Relaxed structures: V3Pt5

In V3Pt5, every V atom was replaced by Cr, Mn, Nb or Mo. Each began in the structure of V3Pt5, and the atoms and the lattice relaxed within its symmetry.

V3Pt5 (P4/mmm), relaxed in PBEsol (our DFT code):
{"group": "P4/mmm", "cell": {"a": 2.704, "c": 15.417}, "sites": [["Pt", "1b", 0, 0, 0.5], ["Pt", "2g", 0, 0, 0.2587], ["Pt", "2h", 0.5, 0.5, 0.1174], ["V", "1a", 0, 0, 0], ["V", "2h", 0.5, 0.5, 0.3756]]}

V3Pt5 (P4/mmm), relaxed in optB88-vdW (VASP):
{"group": "P4/mmm", "cell": {"a": 2.741, "c": 15.61}, "sites": [["Pt", "1b", 0, 0, 0.5], ["Pt", "2g", 0, 0, 0.2597], ["Pt", "2h", 0.5, 0.5, 0.1167], ["V", "1a", 0, 0, 0], ["V", "2h", 0.5, 0.5, 0.376]]}

V3Pt5 (P4/mmm), relaxed in vdW-DF3-opt1 (Quantum ESPRESSO):
{"group": "P4/mmm", "cell": {"a": 2.713, "c": 15.447}, "sites": [["Pt", "1b", 0, 0, 0.5], ["Pt", "2g", 0, 0, 0.2591], ["Pt", "2h", 0.5, 0.5, 0.1172], ["V", "1a", 0, 0, 0], ["V", "2h", 0.5, 0.5, 0.3758]]}

V3Pt5 (P4/mmm), relaxed in r2SCAN+rVV10 (our DFT code):
{"group": "P4/mmm", "cell": {"a": 2.708, "c": 15.479}, "sites": [["Pt", "1b", 0, 0, 0.5], ["Pt", "2g", 0, 0, 0.2588], ["Pt", "2h", 0.5, 0.5, 0.1173], ["V", "1a", 0, 0, 0], ["V", "2h", 0.5, 0.5, 0.3758]]}

V3Pt5 (P4/mmm), relaxed in HSE06 (our DFT code):
{"group": "P4/mmm", "cell": {"a": 2.69, "c": 15.63}, "sites": [["Pt", "1b", 0, 0, 0.5], ["Pt", "2g", 0, 0, 0.2585], ["Pt", "2h", 0.5, 0.5, 0.1176], ["V", "1a", 0, 0, 0], ["V", "2h", 0.5, 0.5, 0.3766]]}

Cr3Pt5 (P4/mmm), spin-polarized, relaxed in PBEsol (our DFT code) (doubtful: it relaxed to a cell whose proportions differ from the given one's by over 8%):
{"group": "P4/mmm", "cell": {"a": 2.671, "c": 15.252}, "sites": [["Cr", "1a", 0, 0, 0], ["Cr", "2h", 0.5, 0.5, 0.3755], ["Pt", "1b", 0, 0, 0.5], ["Pt", "2g", 0, 0, 0.261], ["Pt", "2h", 0.5, 0.5, 0.1166]]}

Cr3Pt5 (P4/mmm), spin-polarized, relaxed in r2SCAN+rVV10 (our DFT code):
{"group": "P4/mmm", "cell": {"a": 2.816, "c": 14.738}, "sites": [["Cr", "1a", 0, 0, 0], ["Cr", "2h", 0.5, 0.5, 0.377], ["Pt", "1b", 0, 0, 0.5], ["Pt", "2g", 0, 0, 0.2591], ["Pt", "2h", 0.5, 0.5, 0.1183]]}

Cr3Pt5 (P4/mmm), spin-polarized, relaxed in HSE06 (our DFT code):
{"group": "P4/mmm", "cell": {"a": 2.82, "c": 15.037}, "sites": [["Cr", "1a", 0, 0, 0], ["Cr", "2h", 0.5, 0.5, 0.3774], ["Pt", "1b", 0, 0, 0.5], ["Pt", "2g", 0, 0, 0.2574], ["Pt", "2h", 0.5, 0.5, 0.1201]]}

Mn3Pt5 (P4/mmm), spin-polarized, not the ground state, relaxed in PBEsol (our DFT code):
{"group": "P4/mmm", "cell": {"a": 2.788, "c": 14.781}, "sites": [["Mn", "1a", 0, 0, 0], ["Mn", "2h", 0.5, 0.5, 0.377], ["Pt", "1b", 0, 0, 0.5], ["Pt", "2g", 0, 0, 0.2581], ["Pt", "2h", 0.5, 0.5, 0.1194]]}

Mn3Pt5 (P4/mmm), spin-polarized, not the ground state, relaxed in r2SCAN+rVV10 (our DFT code):
{"group": "P4/mmm", "cell": {"a": 2.828, "c": 14.839}, "sites": [["Mn", "1a", 0, 0, 0], ["Mn", "2h", 0.5, 0.5, 0.3772], ["Pt", "1b", 0, 0, 0.5], ["Pt", "2g", 0, 0, 0.2585], ["Pt", "2h", 0.5, 0.5, 0.1216]]}

Nb3Pt5 (P4/mmm), relaxed in PBEsol (our DFT code):
{"group": "P4/mmm", "cell": {"a": 2.798, "c": 16.002}, "sites": [["Nb", "1a", 0, 0, 0], ["Nb", "2h", 0.5, 0.5, 0.3727], ["Pt", "1b", 0, 0, 0.5], ["Pt", "2g", 0, 0, 0.252], ["Pt", "2h", 0.5, 0.5, 0.121]]}

Nb3Pt5 (P4/mmm), relaxed in r2SCAN+rVV10 (our DFT code):
{"group": "P4/mmm", "cell": {"a": 2.808, "c": 16.05}, "sites": [["Nb", "1a", 0, 0, 0], ["Nb", "2h", 0.5, 0.5, 0.3727], ["Pt", "1b", 0, 0, 0.5], ["Pt", "2g", 0, 0, 0.252], ["Pt", "2h", 0.5, 0.5, 0.1208]]}

Nb3Pt5 (P4/mmm), relaxed in HSE06 (our DFT code):
{"group": "P4/mmm", "cell": {"a": 2.79, "c": 16.207}, "sites": [["Nb", "1a", 0, 0, 0], ["Nb", "2h", 0.5, 0.5, 0.3738], ["Pt", "1b", 0, 0, 0.5], ["Pt", "2g", 0, 0, 0.2526], ["Pt", "2h", 0.5, 0.5, 0.1211]]}

Mo3Pt5 (P4/mmm), relaxed in PBEsol (our DFT code):
{"group": "P4/mmm", "cell": {"a": 2.733, "c": 16.005}, "sites": [["Mo", "1a", 0, 0, 0], ["Mo", "2h", 0.5, 0.5, 0.3724], ["Pt", "1b", 0, 0, 0.5], ["Pt", "2g", 0, 0, 0.2543], ["Pt", "2h", 0.5, 0.5, 0.1197]]}

Mo3Pt5 (P4/mmm), relaxed in optB88-vdW (VASP):
{"group": "P4/mmm", "cell": {"a": 2.772, "c": 16.206}, "sites": [["Mo", "1a", 0, 0, 0], ["Mo", "2h", 0.5, 0.5, 0.3727], ["Pt", "1b", 0, 0, 0.5], ["Pt", "2g", 0, 0, 0.255], ["Pt", "2h", 0.5, 0.5, 0.1192]]}

Mo3Pt5 (P4/mmm), relaxed in vdW-DF3-opt1 (Quantum ESPRESSO):
{"group": "P4/mmm", "cell": {"a": 2.742, "c": 16.051}, "sites": [["Mo", "1a", 0, 0, 0], ["Mo", "2h", 0.5, 0.5, 0.3725], ["Pt", "1b", 0, 0, 0.5], ["Pt", "2g", 0, 0, 0.2545], ["Pt", "2h", 0.5, 0.5, 0.1196]]}

Mo3Pt5 (P4/mmm), relaxed in r2SCAN+rVV10 (our DFT code):
{"group": "P4/mmm", "cell": {"a": 2.736, "c": 16.081}, "sites": [["Mo", "1a", 0, 0, 0], ["Mo", "2h", 0.5, 0.5, 0.3724], ["Pt", "1b", 0, 0, 0.5], ["Pt", "2g", 0, 0, 0.2542], ["Pt", "2h", 0.5, 0.5, 0.1197]]}

Mo3Pt5 (P4/mmm), relaxed in HSE06 (our DFT code):
{"group": "P4/mmm", "cell": {"a": 2.722, "c": 16.175}, "sites": [["Mo", "1a", 0, 0, 0], ["Mo", "2h", 0.5, 0.5, 0.3727], ["Pt", "1b", 0, 0, 0.5], ["Pt", "2g", 0, 0, 0.2546], ["Pt", "2h", 0.5, 0.5, 0.1195]]}

Cr3Pt5 (P4/mmm), held on the lattice of V3Pt5, spin-polarized, relaxed in r2SCAN (our DFT code):
{"group": "P4/mmm", "cell": {"a": 2.717, "c": 15.534}, "sites": [["Cr", "1a", 0, 0, 0], ["Cr", "2h", 0.5, 0.5, 0.3769], ["Pt", "1b", 0, 0, 0.5], ["Pt", "2g", 0, 0, 0.2585], ["Pt", "2h", 0.5, 0.5, 0.1185]]}

Cr3Pt5 (P4/mmm), held on the lattice of V3Pt5, spin-polarized, relaxed in PBEsol (our DFT code):
{"group": "P4/mmm", "cell": {"a": 2.704, "c": 15.417}, "sites": [["Cr", "1a", 0, 0, 0], ["Cr", "2h", 0.5, 0.5, 0.3754], ["Pt", "1b", 0, 0, 0.5], ["Pt", "2g", 0, 0, 0.2616], ["Pt", "2h", 0.5, 0.5, 0.116]]}

Cr3Pt5 (P4/mmm), held on the lattice of V3Pt5, spin-polarized, relaxed in r2SCAN+rVV10 (our DFT code):
{"group": "P4/mmm", "cell": {"a": 2.708, "c": 15.479}, "sites": [["Cr", "1a", 0, 0, 0], ["Cr", "2h", 0.5, 0.5, 0.3769], ["Pt", "1b", 0, 0, 0.5], ["Pt", "2g", 0, 0, 0.2583], ["Pt", "2h", 0.5, 0.5, 0.1186]]}

Cr3Pt5 (P4/mmm), held on the lattice of V3Pt5, spin-polarized, relaxed in HSE06 (our DFT code):
{"group": "P4/mmm", "cell": {"a": 2.69, "c": 15.632}, "sites": [["Cr", "1a", 0, 0, 0], ["Cr", "2h", 0.5, 0.5, 0.3762], ["Pt", "1b", 0, 0, 0.5], ["Pt", "2g", 0, 0, 0.2568], ["Pt", "2h", 0.5, 0.5, 0.1192]]}
